Relaxed structures: Li2ScMnSe4

One point defect at a time was put into Li2ScMnSe4: Sc vacancy; Mn vacancy; Se vacancy (next to 3 Li, 2 Mn and 1 Sc). The perfect cell has 32 atoms. Its lattice was held, and the atoms relaxed.

A neutral Sc vacancy in Li2ScMnSe4 (P2/m), 32-atom cell, spin-polarized, relaxed in r2SCAN:
{"group": "C2/m", "cell": {"a": 13.07, "b": 15.232, "c": 7.731, "beta": 124.5}, "sites": [["Li", "2a", 0, 0, 0], ["Li", "2b", 0, 0.5, 0], ["Li", "4g", 0, 0.2465, 0], ["Li", "8j", 0.2377, 0.1192, 0.9755], ["Mn", "8j", 0.2476, 0.1236, 0.4992], ["Sc", "2d", 0, 0.5, 0.5], ["Sc", "4h", 0, 0.2449, 0.5], ["Se", "4i", 0.247, 0.5, 0.2752], ["Se", "4i", 0.2495, 0.5, 0.7368], ["Se", "8j", 0.0112, 0.3746, 0.2667], ["Se", "8j", 0.0151, 0.1254, 0.2658], ["Se", "8j", 0.2495, 0.2485, 0.7332]]}

A neutral Sc vacancy in Li2ScMnSe4 (P2/m), 32-atom cell, spin-polarized, relaxed in PBEsol:
{"group": "C2/m", "cell": {"a": 12.858, "b": 14.982, "c": 7.62, "beta": 124.39}, "sites": [["Li", "2a", 0, 0, 0], ["Li", "2b", 0, 0.5, 0], ["Li", "4g", 0, 0.2445, 0], ["Li", "8j", 0.2404, 0.1209, 0.9792], ["Mn", "8j", 0.2465, 0.1233, 0.4999], ["Sc", "2d", 0, 0.5, 0.5], ["Sc", "4h", 0, 0.2447, 0.5], ["Se", "4i", 0.2488, 0, 0.2686], ["Se", "4i", 0.2494, 0.5, 0.2804], ["Se", "8j", 0.0117, 0.3742, 0.2644], ["Se", "8j", 0.0162, 0.1232, 0.2673], ["Se", "8j", 0.2488, 0.2513, 0.2702]]}

A neutral Mn vacancy in Li2ScMnSe4 (P2/m), 32-atom cell, spin-polarized, relaxed in r2SCAN:
{"group": "C2/m", "cell": {"a": 13.07, "b": 15.232, "c": 7.731, "beta": 124.5}, "sites": [["Li", "2a", 0, 0, 0], ["Li", "2b", 0, 0.5, 0], ["Li", "4g", 0, 0.2467, 0], ["Li", "8j", 0.2434, 0.1208, 0.9828], ["Mn", "2d", 0, 0.5, 0.5], ["Mn", "4h", 0, 0.2469, 0.5], ["Sc", "8j", 0.2435, 0.1234, 0.5011], ["Se", "4i", 0.2345, 0.5, 0.2416], ["Se", "4i", 0.2405, 0.5, 0.737], ["Se", "8j", 0.0006, 0.138, 0.2554], ["Se", "8j", 0.0013, 0.3733, 0.2831], ["Se", "8j", 0.2351, 0.2505, 0.732]]}

A neutral Mn vacancy in Li2ScMnSe4 (P2/m), 32-atom cell, spin-polarized, relaxed in PBEsol:
{"group": "C2/m", "cell": {"a": 12.858, "b": 14.982, "c": 7.62, "beta": 124.39}, "sites": [["Li", "2a", 0, 0, 0], ["Li", "2b", 0, 0.5, 0], ["Li", "4g", 0, 0.2512, 0], ["Li", "8j", 0.2451, 0.1218, 0.9861], ["Mn", "2d", 0, 0.5, 0.5], ["Mn", "4h", 0, 0.2464, 0.5], ["Sc", "8j", 0.2431, 0.1236, 0.5022], ["Se", "4i", 0.2369, 0.5, 0.2399], ["Se", "4i", 0.2378, 0.5, 0.7358], ["Se", "8j", 0.0002, 0.3737, 0.2847], ["Se", "8j", 0.0011, 0.1389, 0.746], ["Se", "8j", 0.2346, 0.2514, 0.7342]]}

A neutral Se vacancy (next to 3 Li, 2 Mn and 1 Sc) in Li2ScMnSe4 (P2/m), 32-atom cell, spin-polarized, relaxed in r2SCAN:
31
Lattice="-4.3762 0 -6.3728 6.535 7.6161 0.0026 6.535 -7.6161 0.0026" pbc="T T T"
Li 2.147 -3.81 -6.362
Li 2.147 3.81 -6.362
Li 5.466 -2.241 -6.301
Li 5.466 2.241 -6.301
Li 2.093 0 -6.246
Se -0.026 -3.665 -4.766
Se 3.331 -1.885 -4.778
Se 0.023 0 -4.798
Se 3.331 1.885 -4.778
Se -0.026 3.665 -4.766
Se 3.134 -5.755 -4.601
Se 3.134 5.755 -4.601
Se 6.718 0 -4.496
Mn 7.513 -2.105 -3.301
Sc -1.97 0 -3.279
Mn 7.513 2.105 -3.301
Sc 4.346 -3.822 -3.181
Mn 1.107 -1.856 -3.176
Sc 4.354 0 -3.193
Mn 1.107 1.856 -3.176
Sc 4.346 3.822 -3.181
Se 8.629 -3.766 -1.697
Se 5.582 -1.899 -1.679
Se 5.582 1.899 -1.679
Se 8.629 3.766 -1.697
Se 5.34 -5.759 -1.582
Se 2.188 0 -1.622
Se 5.34 5.759 -1.582
Li 3.238 -1.86 -0.03
Li -0.01 0 -0.046
Li 3.238 1.86 -0.03

A neutral Se vacancy (next to 3 Li, 2 Mn and 1 Sc) in Li2ScMnSe4 (P2/m), 32-atom cell, spin-polarized, relaxed in PBEsol:
31
Lattice="-4.3031 0 -6.2883 6.4292 7.4909 0.0003 6.4292 -7.4909 0.0003" pbc="T T T"
Li 2.124 -3.772 -6.271
Li 2.124 3.772 -6.271
Li 5.401 -2.114 -6.185
Li 2.093 0 -6.223
Li 5.401 2.114 -6.185
Se -0.01 -3.588 -4.706
Se 3.238 -1.863 -4.717
Se 0.063 0 -4.736
Se 3.238 1.863 -4.717
Se -0.01 3.588 -4.706
Se 3.079 -5.663 -4.556
Se 3.079 5.663 -4.556
Se 6.6 0 -4.482
Mn 7.372 -2.082 -3.278
Mn 7.372 2.082 -3.278
Sc -1.934 0 -3.242
Sc 4.286 0 -3.156
Sc 4.276 -3.753 -3.13
Mn 1.089 -1.821 -3.125
Mn 1.089 1.821 -3.125
Sc 4.276 3.753 -3.13
Se 8.475 -3.703 -1.67
Se 8.475 3.703 -1.67
Se 5.294 -5.657 -1.556
Se 5.494 -1.864 -1.639
Se 2.127 0 -1.606
Se 5.494 1.864 -1.639
Se 5.294 5.657 -1.556
Li 3.16 -1.853 -0.046
Li 0.003 0 -0.027
Li 3.16 1.853 -0.046
